Tetragonal Nb3Cr2 from first principles

Nb3Cr2 was built from W3Cr2 (P4/mmm) by replacing W by Nb.

How was it computed?
We optimised the atoms and lattice with plane-wave r2SCAN in VASP, keeping the symmetry. For comparison we relaxed it with PBEsol (VASP), the machine-learned potential PET-OMat-S and mBEEF (VASP).

Computing times, on virtual CPUs of a shared Intel Xeon server
Method | k-points | One run
r2SCAN (VASP) | 10×10×2 | not given
r2SCAN (GPAW) | 10×10×2 | 4.4 min on 8 CPUs
PBEsol (VASP) | 10×10×2 | not given
mBEEF (VASP) | 10×10×2 | not given
SCAN (VASP) | 10×10×2 | not given
PET-OMat-S | n/a | under 1 s on 1 CPU
One run is the wall time to compute the 10-atom cell from scratch, at fixed geometry with those k-points, plus any analysis of its bands, orbitals and charges, which differs between methods.

The properties listed below are for a state with no moment on Cr. mBEEF is a meta-GGA that was fitted to molecules, solids and adsorption together. The density of states is a broadened average over interpolated bands, and can be 20% or more from the value at the Fermi level itself.

Where are the atoms?
Tetragonal, P4/mmm (No. 123), with a = 3.111 Å, c = 15.816 Å
Cr 2h (1/2, 1/2, 0.0971), 2h (1/2, 1/2, 0.2931)
Nb 1a (0, 0, 0), 1d (1/2, 1/2, 1/2), 2g (0, 0, 0.1932), 2g (0, 0, 0.3859)

What does the calculation predict?
Formation energy (eV/atom): r2SCAN gives 0.165, PBEsol gives 0.057, PET-OMat-S gives 0.070, mBEEF gives 0.149
Volume per atom (Å³): r2SCAN gives 15.31, PBEsol gives 14.95, PET-OMat-S gives 15.63, mBEEF gives 15.00
Bulk modulus (GPa): PET-OMat-S gives 192
Density of states at E_F (states/eV per atom): r2SCAN gives 0.99, PBEsol gives 0.96, mBEEF gives 0.90

It has no band gap in r2SCAN, and the states at the Fermi level are mainly Cr d and Nb d.

What is known of its stability?
At 0 K, PET-OMat-S finds no imaginary vibration in a supercell of 40 atoms. In r2SCAN it is unstable against its elements.